Relaxed structures: CdTe

The amount of Si in CdTe was varied, by putting it in place of one Te atom in cells of 32, 16 and 8 atoms. In each cell the atoms and the lattice relaxed.

Si substituting for Te in CdTe (F-43m), 6.25% Si, spin-polarized, relaxed in r2SCAN (VASP):
{"group": "I-43m", "cell": {"a": 13.037}, "sites": [["Cd", "8c", 0.1134, 0.1134, 0.8866], ["Cd", "24g", 0.1256, 0.1256, 0.3735], ["Si", "2a", 0, 0, 0], ["Te", "6b", 0, 0, 0.5], ["Te", "24g", 0.0021, 0.248, 0.752]]}

Si substituting for Te in CdTe (F-43m), 6.25% Si, spin-polarized, relaxed in PBEsol (VASP):
{"group": "I-43m", "cell": {"a": 12.905}, "sites": [["Cd", "8c", 0.1135, 0.1135, 0.8865], ["Cd", "24g", 0.1256, 0.1256, 0.3736], ["Si", "2a", 0, 0, 0], ["Te", "6b", 0, 0, 0.5], ["Te", "24g", 0.0022, 0.2479, 0.7521]]}

Si substituting for Te in CdTe (F-43m), 12.5% Si, spin-polarized, relaxed in r2SCAN (VASP):
{"group": "F-43m", "cell": {"a": 12.975}, "sites": [["Cd", "16e", 0.1241, 0.1241, 0.1241], ["Cd", "16e", 0.134, 0.134, 0.634], ["Si", "4d", 0.25, 0.25, 0.75], ["Te", "4c", 0.25, 0.25, 0.25], ["Te", "24f", 0, 0, 0.2527]]}

Si substituting for Te in CdTe (F-43m), 12.5% Si, spin-polarized, relaxed in PBEsol (VASP) (doubtful):
{"group": "F-43m", "cell": {"a": 12.832}, "sites": [["Cd", "16e", 0.1238, 0.1238, 0.1238], ["Cd", "16e", 0.1346, 0.1346, 0.6346], ["Si", "4d", 0.25, 0.25, 0.75], ["Te", "4c", 0.25, 0.25, 0.25], ["Te", "24f", 0, 0, 0.2535]]}

Si substituting for Te in CdTe (F-43m), 25% Si, relaxed in r2SCAN (VASP):
{"group": "P-43m", "cell": {"a": 6.412}, "sites": [["Cd", "4e", 0.2666, 0.2666, 0.2666], ["Si", "1b", 0.5, 0.5, 0.5], ["Te", "3d", 0, 0, 0.5]]}

Si substituting for Te in CdTe (F-43m), 25% Si, relaxed in PBEsol (VASP):
{"group": "P-43m", "cell": {"a": 6.346}, "sites": [["Cd", "4e", 0.2662, 0.2662, 0.2662], ["Si", "1b", 0.5, 0.5, 0.5], ["Te", "3d", 0, 0, 0.5]]}
